Relaxed structures: NbTe2

The amount of Pb in NbTe2 was varied, by putting it in place of one Nb atom in cells of 27 and 12 atoms. In each cell the atoms and the lattice relaxed.

Pb substituting for Nb in NbTe2 (P-3m1), 11.1% Pb, relaxed in r2SCAN+D3(BJ) (doubtful: the cells may differ in a second way, such as a distortion that only some of them made, so their differences needn't come from the stated change):
{"group": "R3m", "cell": {"a": 11.365, "c": 19.864}, "sites": [["Nb", "3a", 0, 0, 0.331], ["Nb", "3a", 0, 0, 0.6635], ["Nb", "18c", 0.012, 0.304, 0.3326], ["Pb", "3a", 0, 0, 0.0078], ["Te", "9b", 0.0879, 0.5439, 0.5804], ["Te", "9b", 0.1018, 0.5509, 0.2528], ["Te", "9b", 0.1044, 0.2089, 0.2316], ["Te", "9b", 0.2039, 0.4077, 0.7463], ["Te", "9b", 0.2141, 0.1071, 0.4292], ["Te", "9b", 0.2201, 0.11, 0.7576]]}

Pb substituting for Nb in NbTe2 (P-3m1), 11.1% Pb, relaxed in rVV10 (doubtful: the cells may differ in a second way, such as a distortion that only some of them made, so their differences needn't come from the stated change):
{"group": "R3m", "cell": {"a": 11.544, "c": 20.115}, "sites": [["Nb", "3a", 0, 0, 0.3309], ["Nb", "3a", 0, 0, 0.6624], ["Nb", "18c", 0.0114, 0.3015, 0.3327], ["Pb", "3a", 0, 0, 0.0078], ["Te", "9b", 0.0867, 0.5433, 0.5797], ["Te", "9b", 0.1007, 0.5504, 0.2531], ["Te", "9b", 0.1043, 0.2087, 0.2307], ["Te", "9b", 0.203, 0.406, 0.7465], ["Te", "9b", 0.2136, 0.1068, 0.4303], ["Te", "9b", 0.22, 0.11, 0.7577]]}

Pb substituting for Nb in NbTe2 (P-3m1), 11.1% Pb, relaxed in r2SCAN+rVV10 (doubtful: the cells may differ in a second way, such as a distortion that only some of them made, so their differences needn't come from the stated change):
{"group": "R3m", "cell": {"a": 11.373, "c": 19.994}, "sites": [["Nb", "3a", 0, 0, 0.3309], ["Nb", "3a", 0, 0, 0.6631], ["Nb", "18c", 0.012, 0.3036, 0.3326], ["Pb", "3a", 0, 0, 0.0076], ["Te", "9b", 0.088, 0.544, 0.5809], ["Te", "9b", 0.1015, 0.5507, 0.2531], ["Te", "9b", 0.1044, 0.2087, 0.232], ["Te", "9b", 0.2037, 0.4075, 0.7459], ["Te", "9b", 0.2142, 0.1071, 0.4289], ["Te", "9b", 0.2197, 0.1099, 0.7571]]}

Pb substituting for Nb in NbTe2 (P-3m1), 11.1% Pb, relaxed in HSE06+D3(BJ) (doubtful: the cells may differ in a second way, such as a distortion that only some of them made, so their differences needn't come from the stated change):
{"group": "R3m", "cell": {"a": 11.085, "c": 18.825}, "sites": [["Nb", "3a", 0, 0, 0.3318], ["Nb", "3a", 0, 0, 0.6691], ["Nb", "18c", 0.015, 0.3031, 0.3329], ["Pb", "3a", 0, 0, 0.003], ["Te", "9b", 0.0844, 0.5422, 0.5751], ["Te", "9b", 0.1026, 0.5513, 0.2511], ["Te", "9b", 0.1036, 0.2073, 0.2257], ["Te", "9b", 0.2043, 0.4086, 0.7473], ["Te", "9b", 0.2138, 0.1069, 0.4355], ["Te", "9b", 0.2222, 0.1111, 0.7658]]}

Pb substituting for Nb in NbTe2 (P-3m1), 25% Pb, relaxed in r2SCAN+D3(BJ):
{"group": "P-3m1", "cell": {"a": 7.918, "c": 6.506}, "sites": [["Nb", "3e", 0, 0.5, 0], ["Pb", "1a", 0, 0, 0], ["Te", "2d", "1/3", "2/3", 0.7386], ["Te", "6i", 0.1802, 0.3603, 0.2677]]}

Pb substituting for Nb in NbTe2 (P-3m1), 25% Pb, relaxed in rVV10:
{"group": "P-3m1", "cell": {"a": 8.054, "c": 6.535}, "sites": [["Nb", "3e", 0, 0.5, 0], ["Pb", "1a", 0, 0, 0], ["Te", "2d", "1/3", "2/3", 0.2631], ["Te", "6i", 0.1807, 0.3615, 0.7287]]}

Pb substituting for Nb in NbTe2 (P-3m1), 25% Pb, relaxed in r2SCAN+rVV10:
{"group": "P-3m1", "cell": {"a": 7.931, "c": 6.508}, "sites": [["Nb", "3e", 0, 0.5, 0], ["Pb", "1a", 0, 0, 0], ["Te", "2d", "1/3", "2/3", 0.7387], ["Te", "6i", 0.1802, 0.3604, 0.2675]]}

Pb substituting for Nb in NbTe2 (P-3m1), 25% Pb, relaxed in HSE06+D3(BJ):
{"group": "P-3m1", "cell": {"a": 7.711, "c": 6.193}, "sites": [["Nb", "3e", 0, 0.5, 0], ["Pb", "1a", 0, 0, 0], ["Te", "2d", "1/3", "2/3", 0.2753], ["Te", "6i", 0.1798, 0.3597, 0.7169]]}
